VZr2TaSi4 (Pmmm)

This crystal was derived from TiZr2TaSi4 (Pmm2; itself made from TiSi by substitution) by replacing Ti by V.

PBEsol: plane-wave DFT (GPAW), gave the structure
PET-OMAD-S: machine-learned potential, relaxed for itself
r2SCAN: meta-GGA DFT (VASP), at the PBEsol geometry

Computing times, on virtual CPUs of a shared server
Method | k-points | One run
PBEsol (GPAW) | 10×5×8 | 3.5 min on 6 CPUs
r2SCAN (VASP) | 10×5×8 | not given
PET-OMAD-S | n/a | under 1 s on 1 CPU
One run is the wall time to compute the 8-atom cell from scratch, at fixed geometry with those k-points, plus any analysis of its bands, orbitals and charges, which differs between methods.

A machine-learned potential finds that this structure, once disturbed, distorts and gains at least 284 meV per atom. The density of states is a broadened average over interpolated bands, and can be 20% or more from the value at the Fermi level itself.

The crystal is orthorhombic (Pmmm). Its primitive cell in extended XYZ format, in Å:
8
Lattice="3.6539 0 0 0 7.5769 0 0 0 4.541" pbc="T T T"
Si 0 5.529 2.501
Si 0 2.048 2.501
Si 1.827 1.982 0.23
Si 1.827 5.595 0.23
V 1.827 3.788 2.501
Zr 1.827 0 2.501
Zr 0 0 0.23
Ta 0 3.788 0.23

Property | Method and value
Formation energy (eV/atom) | PBEsol gives −0.439, PET-OMAD-S gives −0.433
Volume per atom (Å³) | PBEsol gives 15.72, PET-OMAD-S gives 15.76
Density of states at E_F (states/eV per atom) | PBEsol gives 0.49, r2SCAN gives 0.42

It has no band gap in PBEsol, and the states at the Fermi level are mainly V d and Zr d.

At 0 K, PET-OMAD-S finds it unstable against strain.